Be4Se3O (Amm2)

Be4Se3O was derived from BeS (P42/mnm) by replacing 75% of the S by Se in an ordered pattern, then replacing S by O.

Method
The geometry is from r2SCAN (our DFT code, 500 eV cutoff) under symmetry constraints. Single-point runs followed with the hybrid HSE06 (VASP). Values from PBEsol (our DFT code) follow a separate relaxation.

Computing times, on virtual CPUs of a shared AMD EPYC server
Method | k-points | One run
r2SCAN (our DFT code) | 4×4×7 | 39 s on 1 CPU
PBEsol (our DFT code) | 4×4×7 | 20 s on 1 CPU
r2SCAN-L (VASP) | 4×4×7 | not given
r2SCAN+D3(BJ) (our DFT code) | 4×4×7 | 21 s on 1 CPU
HSE06 (VASP) | 2×2×4 | not given
DD-r2SCANH (VASP) | 2×2×4 | not given
RPA@r2SCAN (VASP) | n/a | not given
One run is the wall time to compute the 8-atom cell from scratch, at fixed geometry with those k-points, plus any analysis of its bands, orbitals and charges, which differs between methods. One run of DD-r2SCANH (VASP) leaves out the run for its permittivity. The RPA's time for a cell covers about twenty starts of its program, on the primitive cell and several k-meshes, which count as one run.

A machine-learned potential finds that this structure, once disturbed, distorts and gains at least 78 meV per atom.

Structure
Orthorhombic, Amm2 (No. 38), with a = 3.463 Å, b = 8.531 Å, c = 8.068 Å
Be 2a (0, 0, 0.212), 2a (0, 0, 0.837), 4e (1/2, 0.144, 0.465)
Se 4d (0, 0.198, 0.006), 2b (1/2, 0, 0.688)
O 2b (1/2, 0, 0.320)

Stability
At 0 K, r2SCAN finds it unstable, with imaginary vibration at the zone centre (down to 388i cm⁻¹). The RPA's numerical error is about 5 meV per atom in a crystal with a clear gap and 15 in one without, or at times three times that, so it doesn't resolve smaller differences. In RPA@r2SCAN (VASP), at the r2SCAN geometry, this crystal's formation energy from the elements is −1.205 eV/atom.

Properties
Property | Method and value
Band gap (eV) | r2SCAN gives 1.43, HSE06 gives 1.85, PBEsol gives 0.81
Formation energy (eV/atom) | r2SCAN gives −1.114, PBEsol gives −0.999
Volume per atom (Å³) | r2SCAN gives 14.90, PBEsol gives 14.63
Harmonic-mean electron mass (m_e) | r2SCAN gives 0.400, PBEsol gives 0.364
Harmonic-mean hole mass (m_e) | r2SCAN gives 0.42, PBEsol gives 0.40
Long-wavelength refractive index | r2SCAN gives 2.28

In r2SCAN the gap is direct; the valence edge is mainly Se p. The hybrid DD-r2SCANH in the program VASP disagrees on the band gap, giving 2.52 eV. The cohesive energies that follow leave out zero-point motion and spin-orbit coupling. Auxiliary-field quantum Monte Carlo (AFQMC, in our DFT code with VASP) gives a cohesive energy of 4.28 ± 0.05 eV/atom at the r2SCAN geometry, while PBEsol gives 4.55, r2SCAN gives 4.34, Hartree-Fock gives 2.96 and the RPA on Hartree-Fock's orbitals gives 4.07.